Relaxed structures: Ga4Al3As7

One point defect at a time was put into Ga4Al3As7: Al vacancy (site 1 of 3); As vacancy (site 4 of 7); As vacancy (site 7 of 7). The perfect cell has 28 atoms. Its lattice was held, and the atoms relaxed.

A neutral Al vacancy (site 1 of 3) in Ga4Al3As7 (Cm), 28-atom cell, relaxed in LDA (GPAW):
27
Lattice="-6.6053 1.9944 -0.0035 0 7.9776 0 1.1947 -3.9888 -11.8773" pbc="T T T"
As -1.286 3.917 -11.833
As -1.179 -0.01 -11.475
Ga -1.774 -2.106 -10.336
Ga -1.793 2.04 -10.278
As -4.189 2.006 -9.763
As -4.193 5.959 -9.803
Ga -4.799 -0.018 -8.506
Ga -4.788 3.997 -8.447
As -0.622 -2.026 -8.132
As -0.613 2.018 -8.094
Al -1.219 -0.012 -6.835
Al -1.208 3.996 -6.771
As -3.623 0.004 -6.341
As -3.613 4.021 -6.264
Ga -4.221 1.98 -4.995
Ga -4.217 6.041 -4.938
As -0.044 -0.008 -4.667
As -0.058 4.021 -4.598
Al -0.67 1.979 -3.354
Al -0.64 6.022 -3.266
As -3.066 1.885 -2.826
As -3.071 6.199 -2.716
Al -3.601 4.006 -1.714
As -6 3.977 -1.262
As -5.698 7.962 -1.345
Ga -6.565 6.039 -0.053
Ga -6.594 9.878 -0.084

A neutral As vacancy (site 4 of 7) in Ga4Al3As7 (Cm), 28-atom cell, relaxed in LDA (GPAW):
27
Lattice="-6.6053 1.9944 -0.0035 0 7.9776 0 1.1947 -3.9888 -11.8773" pbc="T T T"
Ga 1.114 -3.691 -11.51
As -1.23 0.029 -11.464
As -1.376 4.229 -11.32
Ga -1.79 2.079 -10.262
Ga -2.081 -1.769 -9.93
As -4.177 1.813 -9.813
Ga -4.513 -0.597 -9.106
Ga -4.908 3.498 -8.261
As -0.37 -2.05 -8.162
As -0.645 1.975 -8.061
Al -1.148 -0.134 -6.835
Al -1.103 4.045 -6.799
As -3.619 -0.146 -6.652
As -3.533 3.972 -6.348
Ga -4.179 1.852 -5.222
Ga -4.208 6.017 -5.114
As 0.025 0.01 -4.687
As -0.001 4.051 -4.592
Al -0.591 2 -3.391
Al -0.592 6.08 -3.285
As -3.015 1.996 -3.034
As -3.025 6.062 -2.948
Al -3.62 4.021 -1.734
Al -3.662 8.063 -1.642
As -6.017 4.063 -1.245
As -6.063 8.231 -1.075
Ga -0.012 4.104 -0.018

A neutral As vacancy (site 7 of 7) in Ga4Al3As7 (Cm), 28-atom cell, relaxed in LDA (GPAW):
27
Lattice="-6.6053 1.9944 -0.0035 0 7.9776 0 1.1947 -3.9888 -11.8773" pbc="T T T"
As -1.169 3.943 -11.514
Ga -1.928 1.728 -10.601
Ga -1.837 -2.269 -10.037
As -4.349 1.984 -9.905
As -4.22 5.998 -9.757
Ga -4.749 0.053 -8.459
Ga -4.863 3.941 -8.523
As -0.73 1.923 -8.309
As -0.56 -2.003 -8.013
Al -1.214 3.894 -6.876
Al -1.185 0.045 -6.806
As -3.614 4 -6.397
As -3.574 0.047 -6.278
Ga -4.206 5.974 -5.062
Ga -4.145 2.084 -4.974
As 0.027 0.047 -4.67
As -0.023 3.98 -4.704
Al -0.584 6.018 -3.423
Al -0.53 2.014 -3.328
As -2.973 6.023 -2.915
As -2.943 2.187 -2.78
Al -3.616 8.061 -1.723
As -6.035 7.918 -1.268
As -5.85 4.045 -1.227
Al -3.297 4.205 -1.244
Ga -6.55 2.012 -0.077
Ga -0.417 3.918 -0.064
